Relaxed structures: InN

Biaxial strain was applied to InN in the (0001) plane. Positive strain is tensile. The atoms and the rest of the lattice relaxed, so that the only stress is the imposed one.

InN (P63mc), +1.2% biaxial strain in the (0001) plane, relaxed in PBEsol (Quantum ESPRESSO):
{"group": "P6_3mc", "cell": {"a": 3.573, "c": 5.648}, "sites": [["In", "2b", "1/3", "2/3", 0.9981], ["N", "2b", "1/3", "2/3", 0.3819]]}

InN (P63mc), +2.4% biaxial strain in the (0001) plane, relaxed in PBEsol (Quantum ESPRESSO):
{"group": "P6_3mc", "cell": {"a": 3.616, "c": 5.59}, "sites": [["In", "2b", "1/3", "2/3", 0.9957], ["N", "2b", "1/3", "2/3", 0.3843]]}

InN (P63mc), +3.6% biaxial strain in the (0001) plane, relaxed in PBEsol (Quantum ESPRESSO):
{"group": "P6_3mc", "cell": {"a": 3.658, "c": 5.531}, "sites": [["In", "2b", "1/3", "2/3", 0.9932], ["N", "2b", "1/3", "2/3", 0.3868]]}

InN (P63mc), +3.6% biaxial strain in the (0001) plane, relaxed in PBE (VASP):
{"group": "P6_3mc", "cell": {"a": 3.711, "c": 5.633}, "sites": [["In", "2b", "1/3", "2/3", 0.9942], ["N", "2b", "1/3", "2/3", 0.3858]]}

InN (P63mc), +3.6% biaxial strain in the (0001) plane, relaxed in r2SCAN (VASP):
{"group": "P6_3mc", "cell": {"a": 3.68, "c": 5.556}, "sites": [["In", "2b", "1/3", "2/3", 0.9931], ["N", "2b", "1/3", "2/3", 0.3869]]}

InN (P63mc), +3.6% biaxial strain in the (0001) plane, other dimensions held, relaxed in PBEsol (Quantum ESPRESSO):
{"group": "P6_3mc", "cell": {"a": 3.658, "c": 5.703}, "sites": [["In", "2b", "1/3", "2/3", 0.9972], ["N", "2b", "1/3", "2/3", 0.3828]]}

InN (P63mc), +3.6% biaxial strain in the (0001) plane, other dimensions held, relaxed in PBE (VASP):
{"group": "P6_3mc", "cell": {"a": 3.711, "c": 5.791}, "sites": [["In", "2b", "1/3", "2/3", 0.9976], ["N", "2b", "1/3", "2/3", 0.3824]]}
